Relaxed structures: BiTaO4

In BiTaO4, one O atom in 16 (site 8 of 8) was replaced by C, Si or Ge. All runs used one cell of 24 atoms, in which the atoms and the lattice relaxed.

C substituting for O (site 8 of 8) in BiTaO4 (P-1), 1 in 16, spin-polarized, relaxed in HSE06:
24
Lattice="5.7095 -0.0469 -0.0358 -0.5263 7.7507 -0.0215 -0.0402 -1.7158 7.5869" pbc="T T T"
O 1.536 5.281 0.359
Bi 3.683 6.609 0.743
O 5.267 0.866 1.158
C 2.569 0.306 1.327
Ta 4 2.383 1.496
O 5.183 3.776 1.645
O 2.266 3.114 1.933
Ta 1.193 4.758 2.299
O -0.038 6.317 2.612
O 2.743 5.821 2.687
Bi 1.02 0.635 2.962
O 4.154 1.768 3.417
O 0.96 4.193 4.102
Bi 4.071 5.429 4.573
O 2.447 0.147 4.839
O 5.174 -0.336 5.08
Ta 3.98 1.282 5.259
O 2.89 2.873 5.608
O -0.037 2.272 5.88
Ta 1.191 3.678 6.035
O 2.483 5.475 6.16
O -0.13 5.162 6.346
Bi 1.509 -0.68 6.651
O 3.599 0.726 7.188

C substituting for O (site 8 of 8) in BiTaO4 (P-1), 1 in 16, spin-polarized, relaxed in PBEsol:
24
Lattice="5.6429 -0.0247 -0.0225 -0.4906 7.7031 -0.0034 -0.0288 -1.687 7.5548" pbc="T T T"
O 1.597 5.19 0.384
Bi 3.739 6.544 0.768
O 5.282 0.956 1.06
C 2.604 0.344 1.314
Ta 3.946 2.377 1.491
O 5.067 3.842 1.63
O 2.183 3.045 2.019
Ta 1.164 4.738 2.308
O -0.07 6.317 2.553
O 2.701 5.793 2.744
Bi 1.058 0.693 2.964
O 4.199 1.759 3.385
O 0.84 4.203 4.126
Bi 4.073 5.367 4.573
O 2.445 0.185 4.799
O 5.17 -0.322 5.104
Ta 3.98 1.288 5.251
O 2.944 2.954 5.502
O 0.044 2.21 5.893
Ta 1.23 3.672 6.037
O 2.466 5.452 6.153
O -0.136 5.099 6.444
Bi 1.454 -0.636 6.686
O 3.503 0.827 7.158

C substituting for O (site 8 of 8) in BiTaO4 (P-1), 1 in 16, spin-polarized, relaxed in r2SCAN:
24
Lattice="5.6965 -0.0341 -0.0326 -0.5081 7.7217 -0.0353 -0.0397 -1.723 7.5909" pbc="T T T"
O 1.558 5.235 0.356
Bi 3.742 6.57 0.738
O 5.295 0.898 1.112
C 2.595 0.31 1.328
Ta 3.991 2.376 1.48
O 5.15 3.797 1.635
O 2.24 3.079 1.951
Ta 1.186 4.742 2.3
O -0.049 6.311 2.569
O 2.736 5.803 2.701
Bi 1.047 0.666 2.969
O 4.173 1.755 3.401
O 0.923 4.183 4.107
Bi 4.067 5.374 4.567
O 2.452 0.141 4.824
O 5.182 -0.35 5.094
Ta 3.986 1.268 5.252
O 2.917 2.887 5.573
O -0.005 2.224 5.882
Ta 1.206 3.654 6.045
O 2.479 5.449 6.154
O -0.136 5.116 6.387
Bi 1.472 -0.662 6.674
O 3.576 0.749 7.18

Si substituting for O (site 8 of 8) in BiTaO4 (P-1), 1 in 16, relaxed in HSE06:
24
Lattice="5.8021 0.0225 0.0502 -0.4377 7.9148 0.1222 0.056 -1.6049 7.554" pbc="T T T"
O 1.464 5.437 0.392
O 0.083 1.527 1.282
Si 3.231 -0.034 1.666
Ta 4.322 2.556 1.827
O 5.346 4.177 1.865
O 2.575 3.579 2.129
Ta 1.262 4.951 2.267
O 2.69 6.387 2.687
O 0.068 6.614 2.811
Bi 1.014 0.698 3.331
O 4.46 2.107 3.646
O 0.916 4.442 4.146
Bi 4.354 5.856 4.405
O 2.647 0.245 4.866
O 5.291 -0.118 4.964
Ta 3.997 1.33 5.54
O 2.747 2.817 5.664
O -0.126 2.513 5.949
Ta 1.181 3.844 5.952
O 2.663 5.43 6.098
O -0.146 5.407 6.457
Bi 1.562 -0.799 7.21
O 3.791 0.805 7.399
Bi 3.905 4.588 7.669

Si substituting for O (site 8 of 8) in BiTaO4 (P-1), 1 in 16, relaxed in PBEsol:
24
Lattice="5.7769 0.0178 0.0492 -0.4424 7.8768 0.1437 0.0558 -1.5762 7.532" pbc="T T T"
Bi 3.837 6.147 0.164
O 1.463 5.412 0.406
O 0.1 1.588 1.245
Si 3.229 -0.016 1.7
Ta 4.285 2.552 1.823
O 5.263 4.21 1.844
O 2.526 3.532 2.154
Ta 1.231 4.938 2.286
O 2.673 6.334 2.711
O 0.042 6.598 2.786
Bi 1.021 0.748 3.253
O 4.452 2.108 3.657
O 0.852 4.401 4.148
Bi 4.353 5.793 4.426
O 2.61 0.265 4.868
O 5.283 -0.126 4.994
Ta 4.011 1.315 5.525
O 2.79 2.859 5.66
O -0.105 2.465 5.994
Ta 1.187 3.82 5.959
O 2.625 5.461 6.1
O -0.154 5.377 6.438
Bi 1.622 -0.765 7.111
O 3.712 0.785 7.4

Si substituting for O (site 8 of 8) in BiTaO4 (P-1), 1 in 16, relaxed in r2SCAN:
24
Lattice="5.8062 0.0178 0.0467 -0.4445 7.8815 0.1277 0.0526 -1.5933 7.5645" pbc="T T T"
O 1.462 5.405 0.391
O 0.089 1.549 1.282
Si 3.223 -0.026 1.675
Ta 4.309 2.542 1.836
O 5.314 4.185 1.86
O 2.551 3.542 2.14
Ta 1.242 4.933 2.272
O 2.685 6.353 2.688
O 0.057 6.601 2.801
Bi 1.033 0.726 3.325
O 4.464 2.104 3.66
O 0.894 4.414 4.152
Bi 4.349 5.807 4.416
O 2.653 0.222 4.873
O 5.304 -0.13 4.986
Ta 4.012 1.31 5.55
O 2.756 2.807 5.66
O -0.122 2.482 5.979
Ta 1.186 3.823 5.963
O 2.658 5.422 6.108
O -0.153 5.386 6.459
Bi 1.568 -0.762 7.196
O 3.769 0.793 7.415
Bi 3.915 4.573 7.696

Ge substituting for O (site 8 of 8) in BiTaO4 (P-1), 1 in 16, relaxed in HSE06:
24
Lattice="5.9429 -0.0968 0.097 -0.6122 7.6612 -0.0307 0.1537 -1.693 7.5987" pbc="T T T"
O 1.331 5.667 0.464
Ge 2.618 -0.173 0.734
Bi 4.44 6.44 0.885
O 5.493 0.795 1.593
Ta 4.307 2.345 1.736
O 2.44 3.095 1.755
O 5.546 3.676 1.82
Ta 1.438 4.663 2.32
O 3.021 5.624 2.63
O 0.202 6.214 2.862
Bi 1.511 0.62 3.211
O 3.996 1.914 3.632
O 1.13 3.979 4.064
Bi 4.493 5.352 4.559
O 5.298 -0.235 4.997
O 2.642 -0.12 5.014
Ta 4.194 1.26 5.519
O 2.792 4.94 5.912
O 2.503 2.261 6.022
O 5.541 2.525 5.968
Ta 1.363 3.754 5.982
O -0.05 5.387 6.257
Bi 1.358 -0.203 6.735
O 4.149 0.581 7.403

Ge substituting for O (site 8 of 8) in BiTaO4 (P-1), 1 in 16, relaxed in PBEsol:
24
Lattice="5.9078 -0.097 0.1004 -0.6097 7.6096 -0.026 0.1577 -1.6764 7.5872" pbc="T T T"
O 1.348 5.625 0.47
Ge 2.664 -0.124 0.696
Bi 4.49 6.346 0.886
O 5.513 0.801 1.603
Ta 4.272 2.308 1.749
O 2.387 3.04 1.741
O 5.485 3.68 1.804
Ta 1.425 4.638 2.308
O 3.011 5.588 2.654
O 0.17 6.194 2.805
Bi 1.51 0.678 3.189
O 3.963 1.927 3.651
O 1.095 3.969 4.067
Bi 4.478 5.283 4.533
O 5.311 -0.225 4.983
O 2.635 -0.136 5.002
Ta 4.154 1.229 5.527
O 2.787 4.914 5.906
O 5.492 2.521 5.999
Ta 1.338 3.732 5.993
O 2.462 2.216 6.052
O -0.056 5.343 6.295
Bi 1.315 -0.147 6.731
O 4.129 0.537 7.398

Ge substituting for O (site 8 of 8) in BiTaO4 (P-1), 1 in 16, relaxed in r2SCAN:
24
Lattice="5.9494 -0.0899 0.0919 -0.6041 7.6352 -0.0504 0.1451 -1.7072 7.6025" pbc="T T T"
O 1.356 5.66 0.453
Ge 2.624 -0.143 0.759
Bi 4.459 6.404 0.841
O 5.525 0.795 1.586
Ta 4.313 2.33 1.721
O 2.43 3.068 1.712
O 5.544 3.674 1.799
Ta 1.442 4.64 2.303
O 3.025 5.599 2.638
O 0.185 6.186 2.827
Bi 1.486 0.631 3.228
O 3.992 1.919 3.624
O 1.135 3.949 4.05
Bi 4.498 5.293 4.52
O 5.304 -0.248 4.967
O 2.64 -0.142 5.013
Ta 4.195 1.237 5.509
O 2.799 4.92 5.893
O 2.504 2.237 6.03
O 5.546 2.515 5.964
Ta 1.364 3.731 5.98
O -0.055 5.355 6.265
Bi 1.348 -0.197 6.753
O 4.174 0.556 7.386
